PdReS4 (Imma)

PdReS4 was modelled from SnMoS4 (Imma; itself made from SnS2 by substitution) by replacing Sn by Pd, then replacing Mo by Re.

We optimised the atoms and lattice with plane-wave PBEsol in GPAW, keeping the symmetry. For comparison we relaxed it with the machine-learned potential PET-OMat-S.

Computing times, on virtual CPUs of a shared server
Method | k-points | One run
PBEsol (GPAW) | 7×7×7 | 4.1 min on 8 CPUs
r2SCAN+rVV10 (VASP) | 7×7×7 | not given
PET-OMat-S | n/a | under 1 s on 1 CPU
One run is the wall time to compute the 12-atom cell from scratch, at fixed geometry with those k-points, plus any analysis of its bands, orbitals and charges, which differs between methods.

A machine-learned potential finds that this structure, once disturbed, distorts and gains at least 55 meV per atom. The density of states is a broadened average over interpolated bands, and can be 20% or more from the value at the Fermi level itself. The formation energy's elemental references include the S8 molecule.

The crystal is orthorhombic (Imma). Its primitive cell in extended XYZ format, in Å:
12
Lattice="-3.1218 3.583 5.1284 3.1218 -3.583 5.1284 3.1218 3.583 -5.1284" pbc="T T T"
S 1.534 1.791 0.19
S 3.122 0.026 2.396
S 3.122 3.557 2.396
S 1.588 -1.791 5.318
S 1.588 1.791 4.939
S 0 3.557 2.732
S 0 0.026 2.732
S 1.534 5.374 -0.19
Re -1.561 1.791 2.564
Re 1.561 1.791 2.564
Pd 0 0 5.128
Pd 3.122 0 0

Property | PBEsol | PET-OMat-S
Formation energy (eV/atom) | −0.248 | −0.201
Volume per atom (Å³) | 19.12 | 19.94
Bulk modulus (GPa) | n/a | 38
Density of states within 0.4 eV of E_F (states/eV per atom) | 0.59 | n/a

It has no band gap in PBEsol, and the states at the Fermi level are mainly Re d and S p.

At 0 K, PET-OMat-S finds it unstable, with imaginary vibration at the zone centre (down to 114i cm⁻¹).